Relaxed structures: W2MoS5Te

One point defect at a time was put into W2MoS5Te: S vacancy (site 1 of 5); S vacancy (site 2 of 5); S interstitial. The perfect cell has 27 atoms. Its lattice was held, and the atoms relaxed.

W2MoS5Te (Cm), relaxed in r2SCAN+D3(BJ) (VASP):
{"group": "Cm", "cell": {"a": 13.009, "b": 3.233, "c": 9.915, "beta": 123.34}, "sites": [["Mo", "2a", 0.3387, 0, 0.6669], ["S", "2a", 0.002, 0, 0.7542], ["S", "2a", 0.1207, 0, 0.4735], ["S", "2a", 0.159, 0.5, 0.0872], ["S", "2a", 0.2811, 0.5, 0.7943], ["S", "2a", 0.3335, 0, 0.4203], ["Te", "2a", 0.4215, 0, 0.141], ["W", "2a", 0.1713, 0.5, 0.3386], ["W", "2a", 0.4972, 0.5, 0.9928]]}

A neutral S vacancy (site 1 of 5) in W2MoS5Te (Cm), 27-atom cell, relaxed in r2SCAN+D3(BJ) (VASP):
26
Lattice="6.5045 4.8495 -0.038 -6.5045 4.8495 0.038 1.1037 4.8495 8.2769" pbc="T T T"
S 1.594 1.587 0.713
S 1.579 4.85 0.726
S 1.594 8.112 0.713
Te 4.713 6.443 1.062
Te -1.792 8.106 1.1
Te -1.756 4.85 1.187
W 0.411 4.85 2.848
W 0.37 8.079 2.806
W 0.37 11.32 2.806
S 2.073 6.486 3.49
S -4.432 8.062 3.528
S 2.028 9.699 3.457
S -1.016 9.699 3.928
S -0.974 6.428 3.995
S 5.53 8.12 3.957
Mo 0.786 9.699 5.512
Mo 0.846 6.435 5.554
Mo -5.659 8.114 5.592
S 2.461 8.083 6.21
S 2.461 11.315 6.21
S -4.002 9.699 6.257
S -0.625 8.041 6.587
S -0.625 11.357 6.587
W 1.13 4.85 8.138
W 1.112 8.061 8.205
W 1.112 11.337 8.205

A neutral S vacancy (site 1 of 5) in W2MoS5Te (Cm), 27-atom cell, relaxed in PBE+D3(BJ) (VASP):
26
Lattice="6.3391 4.8231 -0.0091 -6.3391 4.8231 0.0091 1.1122 4.8231 8.2273" pbc="T T T"
S 1.609 1.578 0.697
S 1.591 4.823 0.71
S 1.609 8.069 0.697
Te 4.532 6.408 1.098
Te -1.807 8.061 1.107
Te -1.771 4.823 1.19
W 0.419 4.823 2.827
W 0.379 8.032 2.786
W 0.379 11.261 2.786
S 2.043 9.646 3.442
S 2.09 6.452 3.471
S -4.249 8.017 3.48
S -1.023 9.646 3.906
S -0.983 6.394 3.973
S 5.356 8.075 3.964
Mo 0.848 6.401 5.522
Mo -5.491 8.068 5.531
Mo 0.784 9.646 5.484
S 2.473 8.043 6.165
S -3.821 9.646 6.183
S 2.473 11.25 6.165
S -0.64 7.996 6.553
S -0.64 11.296 6.553
W 1.136 4.823 8.09
W 1.118 8.016 8.156
W 1.118 11.276 8.156

A neutral S vacancy (site 2 of 5) in W2MoS5Te (Cm), 27-atom cell, relaxed in r2SCAN+D3(BJ) (VASP):
26
Lattice="6.5045 4.8495 -0.038 -6.5045 4.8495 0.038 1.1037 4.8495 8.2769" pbc="T T T"
S 1.578 1.617 0.719
S 1.578 4.883 0.651
S 1.578 8.049 0.651
Te -1.783 4.858 1.185
Te 4.73 6.466 1.15
Te -1.783 8.074 1.185
W 0.425 4.851 2.801
W 0.425 8.081 2.801
W 0.402 11.316 2.835
S 2.099 6.466 3.461
S 2.074 9.733 3.524
S -4.43 8.048 3.562
S -0.948 6.466 3.923
S 5.522 8.101 3.909
S -0.982 9.681 3.947
Mo 0.834 6.466 5.512
Mo 0.777 9.737 5.555
Mo 0.777 12.895 5.555
S 2.46 8.146 6.241
S -4.044 9.635 6.279
S 5.871 9.699 6.521
S -0.633 8.083 6.559
S -0.676 11.316 6.574
W 1.098 4.834 8.203
W 1.098 8.098 8.203
W 1.052 11.316 8.172

A neutral S vacancy (site 2 of 5) in W2MoS5Te (Cm), 27-atom cell, relaxed in PBE+D3(BJ) (VASP):
26
Lattice="6.3391 4.8231 -0.0091 -6.3391 4.8231 0.0091 1.1122 4.8231 8.2273" pbc="T T T"
S 1.6 4.858 0.634
S 1.6 8.004 0.634
S 1.599 1.608 0.703
Te -1.792 4.83 1.186
Te 4.556 6.431 1.181
Te -1.792 8.032 1.186
W 0.437 4.822 2.78
W 0.437 8.039 2.78
W 0.414 11.254 2.816
S 2.117 6.431 3.444
S -4.245 8.004 3.517
S 2.094 9.68 3.508
S -0.953 6.431 3.9
S 5.35 8.057 3.914
S -0.989 9.627 3.923
Mo 0.838 6.431 5.483
Mo 0.778 9.68 5.523
Mo 0.778 12.828 5.523
S 2.477 8.102 6.193
S -3.862 9.583 6.202
S -0.644 8.035 6.526
S 5.696 9.65 6.517
S -0.688 11.254 6.54
W 1.065 11.254 8.121
W 1.112 4.808 8.152
W 1.112 8.054 8.152

A neutral S interstitial in W2MoS5Te (Cm), 27-atom cell, relaxed in r2SCAN+D3(BJ) (VASP):
28
Lattice="6.5045 4.8495 -0.038 -6.5045 4.8495 0.038 1.1037 4.8495 8.2769" pbc="T T T"
W -6.255 4.838 0.066
S 1.751 1.683 0.728
S 1.751 7.994 0.728
S 1.56 4.838 0.784
Te 4.844 6.417 1.139
Te -1.733 4.838 1.18
Te -1.66 8.109 1.177
W -6.002 6.483 2.829
W 0.503 8.044 2.791
W 0.425 4.838 2.856
S 2.16 6.43 3.444
S -4.344 8.096 3.482
S 2.149 9.688 3.479
S -0.933 6.478 3.943
S 5.571 8.048 3.905
S -0.892 9.688 3.896
Mo 0.906 6.498 5.475
Mo -5.598 8.028 5.513
Mo 0.86 9.688 5.524
S 2.492 8.058 6.206
S 2.492 11.317 6.206
S -3.92 9.688 6.255
S -0.247 4.838 6.607
S -0.58 8.057 6.566
S -0.58 11.318 6.566
S 4.44 9.688 7.086
W 1.155 8.055 8.206
W 1.155 11.321 8.206

A neutral S interstitial in W2MoS5Te (Cm), 27-atom cell, relaxed in PBE+D3(BJ) (VASP):
28
Lattice="6.3391 4.8231 -0.0091 -6.3391 4.8231 0.0091 1.1122 4.8231 8.2273" pbc="T T T"
W -6.068 4.812 0.023
S -4.565 6.509 0.708
S 1.774 7.938 0.699
S 1.509 4.812 0.782
Te -1.749 4.812 1.181
Te 4.671 6.368 1.167
Te -1.668 8.079 1.176
W -5.816 6.453 2.772
W 0.523 7.994 2.763
W 0.421 4.812 2.862
S 2.183 6.39 3.422
S -4.156 8.056 3.431
S 2.17 9.635 3.453
S -0.95 6.457 3.917
S 5.389 7.99 3.908
S -0.89 9.635 3.858
Mo 0.909 6.474 5.431
Mo -5.43 7.973 5.44
Mo 0.864 9.635 5.486
S 2.519 8.026 6.157
S -3.737 9.635 6.162
S 2.519 11.244 6.157
S -0.598 8.017 6.518
S -0.598 11.253 6.518
S -0.237 4.812 6.551
S 4.322 9.635 7.281
W 1.147 7.998 8.142
W 1.147 11.272 8.142
